Relaxed structures: Ag2HgSiS3Te

In Ag2HgSiS3Te, every Ag atom was replaced by Li, Na or Au. Each began in the structure of Ag2HgSiS3Te, and the atoms and the lattice relaxed within its symmetry.

Ag2HgSiS3Te (Cm), relaxed in LDA (GPAW):
{"group": "Cm", "cell": {"a": 8.124, "b": 7.805, "c": 6.947, "beta": 124.56}, "sites": [["Ag", "4b", 0.4858, 0.294, 0.9961], ["Hg", "2a", 0.0276, 0.5, 0.5161], ["S", "2a", 0.1475, 0, 0.3213], ["S", "4b", 0.1295, 0.2199, 0.7624], ["Si", "2a", 0.0411, 0, 0.5391], ["Te", "2a", 0.1693, 0.5, 0.2459]]}

Ag2HgSiS3Te (Cm), relaxed in optB86b-vdW (VASP):
{"group": "Cm", "cell": {"a": 8.304, "b": 7.952, "c": 7.035, "beta": 124.28}, "sites": [["Ag", "4b", 0.025, 0.2012, 0.001], ["Hg", "2a", 0.4605, 0, 0.4889], ["S", "2a", 0.3425, 0.5, 0.6678], ["S", "4b", 0.3777, 0.2826, 0.2407], ["Si", "2a", 0.4541, 0.5, 0.4587], ["Te", "2a", 0.3215, 0, 0.7619]]}

Ag2HgSiS3Te (Cm), relaxed in r2SCAN+D3(BJ)-ATM (our DFT code):
{"group": "Cm", "cell": {"a": 8.233, "b": 7.916, "c": 7.08, "beta": 124.12}, "sites": [["Ag", "4b", 0.4827, 0.2974, 0.998], ["Hg", "2a", 0.0281, 0.5, 0.5085], ["S", "2a", 0.1514, 0, 0.3313], ["S", "4b", 0.1249, 0.2174, 0.756], ["Si", "2a", 0.0441, 0, 0.5428], ["Te", "2a", 0.1771, 0.5, 0.2488]]}

Ag2HgSiS3Te (Cm), relaxed in mBEEF (VASP):
{"group": "Cm", "cell": {"a": 8.243, "b": 8.221, "c": 7.133, "beta": 124.07}, "sites": [["Ag", "4b", 0.4973, 0.2686, 0.9947], ["Hg", "2a", 0.0058, 0.5, 0.5143], ["S", "2a", 0.3715, 0.5, 0.6835], ["S", "4b", 0.3685, 0.2866, 0.2485], ["Si", "2a", 0.4525, 0.5, 0.4463], ["Te", "2a", 0.3227, 0, 0.7301]]}

Ag2HgSiS3Te (Cm), relaxed in rev-vdW-DF2 (CP2K):
{"group": "Cm", "cell": {"a": 8.368, "b": 8.013, "c": 7.082, "beta": 124.3}, "sites": [["Ag", "4b", 0.0238, 0.2003, 0.0034], ["Hg", "2a", 0.4635, 0, 0.4861], ["S", "2a", 0.3444, 0.5, 0.6678], ["S", "4b", 0.3764, 0.284, 0.2409], ["Si", "2a", 0.4543, 0.5, 0.4587], ["Te", "2a", 0.3215, 0, 0.7594]]}

Li2HgSiS3Te (Cm), relaxed in PBEsol (our DFT code):
{"group": "Cm", "cell": {"a": 8.079, "b": 7.85, "c": 6.82, "beta": 124.55}, "sites": [["Hg", "2a", 0.4869, 0, 0.4839], ["Li", "4b", 0.0074, 0.2152, 0.0048], ["S", "2a", 0.3675, 0.5, 0.6973], ["S", "4b", 0.3614, 0.2832, 0.2287], ["Si", "2a", 0.4589, 0.5, 0.4591], ["Te", "2a", 0.3332, 0, 0.7532]]}

Li2HgSiS3Te (Cm), relaxed in r2SCAN (our DFT code):
{"group": "Cm", "cell": {"a": 8.152, "b": 7.969, "c": 6.859, "beta": 124.74}, "sites": [["Hg", "2a", 0.4933, 0, 0.4927], ["Li", "4b", 0.0052, 0.2175, 0.0038], ["S", "2a", 0.3717, 0.5, 0.6969], ["S", "4b", 0.3608, 0.2852, 0.2301], ["Si", "2a", 0.4568, 0.5, 0.4546], ["Te", "2a", 0.3302, 0, 0.7484]]}

Li2HgSiS3Te (Cm), relaxed in r2SCAN+D3(BJ)-ATM (our DFT code):
{"group": "Cm", "cell": {"a": 8.119, "b": 7.92, "c": 6.813, "beta": 124.93}, "sites": [["Hg", "2a", 0.4914, 0, 0.4905], ["Li", "4b", 0.0058, 0.2167, 0.0044], ["S", "2a", 0.3716, 0.5, 0.6981], ["S", "4b", 0.3601, 0.2847, 0.2282], ["Si", "2a", 0.4574, 0.5, 0.4556], ["Te", "2a", 0.3319, 0, 0.7513]]}

Li2HgSiS3Te (Cm), relaxed in mBEEF (VASP):
{"group": "Cm", "cell": {"a": 8.119, "b": 8.057, "c": 6.822, "beta": 124.9}, "sites": [["Hg", "2a", 0.0019, 0.5, 0.5067], ["Li", "4b", 0.0003, 0.2195, 0.0008], ["S", "2a", 0.3779, 0.5, 0.6991], ["S", "4b", 0.3592, 0.2868, 0.2294], ["Si", "2a", 0.4551, 0.5, 0.4483], ["Te", "2a", 0.3301, 0, 0.746]]}

Li2HgSiS3Te (Cm), relaxed in rev-vdW-DF2 (CP2K):
{"group": "Cm", "cell": {"a": 8.233, "b": 8.035, "c": 6.824, "beta": 125.35}, "sites": [["Hg", "2a", 0.4888, 0, 0.4847], ["Li", "4b", 0.0067, 0.2159, 0.005], ["S", "2a", 0.373, 0.5, 0.7017], ["S", "4b", 0.3583, 0.2867, 0.2245], ["Si", "2a", 0.4577, 0.5, 0.4575], ["Te", "2a", 0.3345, 0, 0.7577]]}

Na2HgSiS3Te (Cm), relaxed in PBEsol (our DFT code):
{"group": "Cm", "cell": {"a": 8.0, "b": 7.775, "c": 6.89, "beta": 111.85}, "sites": [["Hg", "2a", 0.0314, 0.5, 0.5133], ["Na", "4b", 0.4461, 0.2702, 0.0267], ["S", "2a", 0.1881, 0, 0.3157], ["S", "4b", 0.105, 0.2181, 0.7319], ["Si", "2a", 0.0567, 0, 0.5316], ["Te", "2a", 0.2378, 0.5, 0.2616]]}

Na2HgSiS3Te (Cm), relaxed in r2SCAN (our DFT code):
{"group": "Cm", "cell": {"a": 8.066, "b": 7.895, "c": 6.959, "beta": 112.9}, "sites": [["Hg", "2a", 0.0314, 0.5, 0.5113], ["Na", "4b", 0.4497, 0.2731, 0.0243], ["S", "2a", 0.184, 0, 0.3204], ["S", "4b", 0.1055, 0.2153, 0.7315], ["Si", "2a", 0.0561, 0, 0.534], ["Te", "2a", 0.2342, 0.5, 0.2622]]}

Na2HgSiS3Te (Cm), relaxed in r2SCAN+D3(BJ)-ATM (our DFT code):
{"group": "Cm", "cell": {"a": 8.007, "b": 7.84, "c": 6.875, "beta": 112.39}, "sites": [["Hg", "2a", 0.0337, 0.5, 0.5148], ["Na", "4b", 0.4472, 0.2716, 0.0266], ["S", "2a", 0.1866, 0, 0.3165], ["S", "4b", 0.1051, 0.2153, 0.7324], ["Si", "2a", 0.0563, 0, 0.5314], ["Te", "2a", 0.235, 0.5, 0.2586]]}

Au2HgSiS3Te (Cm), relaxed in HSE06 (our DFT code):
{"group": "Cm", "cell": {"a": 9.476, "b": 7.638, "c": 7.274, "beta": 126.48}, "sites": [["Au", "4b", 0.3818, 0.3015, 0.9577], ["Hg", "2a", 0.1123, 0, 0.4692], ["S", "2a", 0.3064, 0.5, 0.6556], ["S", "4b", 0.3991, 0.2323, 0.2829], ["Si", "2a", 0.0298, 0.5, 0.48], ["Te", "2a", 0.4662, 0, 0.7746]]}

Au2HgSiS3Te (Cm), relaxed in optB86b-vdW (VASP) (doubtful: it relaxed to a cell whose proportions differ from the given one's by over 8%):
{"group": "Cm", "cell": {"a": 8.763, "b": 7.846, "c": 7.063, "beta": 127.22}, "sites": [["Au", "4b", 0.3966, 0.3042, 0.9618], ["Hg", "2a", 0.0902, 0, 0.4773], ["S", "2a", 0.3359, 0.5, 0.6569], ["S", "4b", 0.3729, 0.2222, 0.2644], ["Si", "2a", 0.0305, 0.5, 0.4752], ["Te", "2a", 0.4812, 0, 0.7986]]}

Au2HgSiS3Te (Cm), relaxed in r2SCAN+D3(BJ)-ATM (our DFT code) (doubtful: it relaxed to a cell whose proportions differ from the given one's by over 8%):
{"group": "Cm", "cell": {"a": 8.691, "b": 7.802, "c": 7.093, "beta": 126.38}, "sites": [["Au", "4b", 0.399, 0.3046, 0.9643], ["Hg", "2a", 0.0848, 0, 0.4762], ["S", "2a", 0.3341, 0.5, 0.6613], ["S", "4b", 0.3796, 0.2224, 0.267], ["Si", "2a", 0.0298, 0.5, 0.4748], ["Te", "2a", 0.4705, 0, 0.7857]]}

Au2HgSiS3Te (Cm), relaxed in mBEEF (VASP):
{"group": "Cm", "cell": {"a": 9.639, "b": 7.589, "c": 7.219, "beta": 125.96}, "sites": [["Au", "4b", 0.3756, 0.3032, 0.9529], ["Hg", "2a", 0.1236, 0, 0.4768], ["S", "2a", 0.298, 0.5, 0.6516], ["S", "4b", 0.4048, 0.2342, 0.2851], ["Si", "2a", 0.028, 0.5, 0.4787], ["Te", "2a", 0.4663, 0, 0.7775]]}

Au2HgSiS3Te (Cm), relaxed in rev-vdW-DF2 (CP2K) (doubtful: it relaxed to a cell whose proportions differ from the given one's by over 8%):
{"group": "Cm", "cell": {"a": 8.835, "b": 7.915, "c": 7.083, "beta": 127.41}, "sites": [["Au", "4b", 0.3996, 0.3052, 0.9643], ["Hg", "2a", 0.0867, 0, 0.4742], ["S", "2a", 0.3347, 0.5, 0.6569], ["S", "4b", 0.3725, 0.2206, 0.2637], ["Si", "2a", 0.0303, 0.5, 0.4749], ["Te", "2a", 0.4807, 0, 0.7987]]}

Na2HgSiS3Te (Cm), held on the lattice of Ag2HgSiS3Te, relaxed in HSE06 (our DFT code):
{"group": "Cm", "cell": {"a": 8.251, "b": 8.031, "c": 7.157, "beta": 123.81}, "sites": [["Hg", "2a", 0.4777, 0, 0.4957], ["Na", "4b", 0.0168, 0.2087, 0.9994], ["S", "2a", 0.3427, 0.5, 0.6595], ["S", "4b", 0.3831, 0.2842, 0.2574], ["Si", "2a", 0.4518, 0.5, 0.4549], ["Te", "2a", 0.3121, 0, 0.737]]}

Na2HgSiS3Te (Cm), held on the lattice of Ag2HgSiS3Te, relaxed in PBEsol (our DFT code):
{"group": "Cm", "cell": {"a": 8.201, "b": 7.895, "c": 7.012, "beta": 124.35}, "sites": [["Hg", "2a", 0.0414, 0.5, 0.5072], ["Na", "4b", 0.4722, 0.2969, 0.0037], ["S", "2a", 0.1738, 0, 0.3496], ["S", "4b", 0.1076, 0.2189, 0.7441], ["Si", "2a", 0.0523, 0, 0.5436], ["Te", "2a", 0.189, 0.5, 0.2431]]}

Na2HgSiS3Te (Cm), held on the lattice of Ag2HgSiS3Te, relaxed in r2SCAN (our DFT code):
{"group": "Cm", "cell": {"a": 8.265, "b": 7.982, "c": 7.114, "beta": 124.09}, "sites": [["Hg", "2a", 0.4701, 0, 0.4973], ["Na", "4b", 0.0217, 0.2057, 0.9986], ["S", "2a", 0.3366, 0.5, 0.6547], ["S", "4b", 0.3864, 0.2839, 0.2553], ["Si", "2a", 0.4498, 0.5, 0.4544], ["Te", "2a", 0.3113, 0, 0.7465]]}

Na2HgSiS3Te (Cm), held on the lattice of Ag2HgSiS3Te, relaxed in r2SCAN+D3(BJ)-ATM (our DFT code):
{"group": "Cm", "cell": {"a": 8.233, "b": 7.916, "c": 7.081, "beta": 124.13}, "sites": [["Hg", "2a", 0.0343, 0.5, 0.5035], ["Na", "4b", 0.4759, 0.2958, 0.002], ["S", "2a", 0.1667, 0, 0.3472], ["S", "4b", 0.1117, 0.2169, 0.7454], ["Si", "2a", 0.0508, 0, 0.5449], ["Te", "2a", 0.189, 0.5, 0.2492]]}

Na2HgSiS3Te (Cm), held on the lattice of Ag2HgSiS3Te, relaxed in rev-vdW-DF2 (CP2K):
{"group": "Cm", "cell": {"a": 8.369, "b": 8.015, "c": 7.083, "beta": 124.33}, "sites": [["Hg", "2a", 0.458, 0, 0.4959], ["Na", "4b", 0.0305, 0.2079, 0.9939], ["S", "2a", 0.3282, 0.5, 0.652], ["S", "4b", 0.393, 0.2843, 0.2547], ["Si", "2a", 0.4449, 0.5, 0.4551], ["Te", "2a", 0.3059, 0, 0.7604]]}
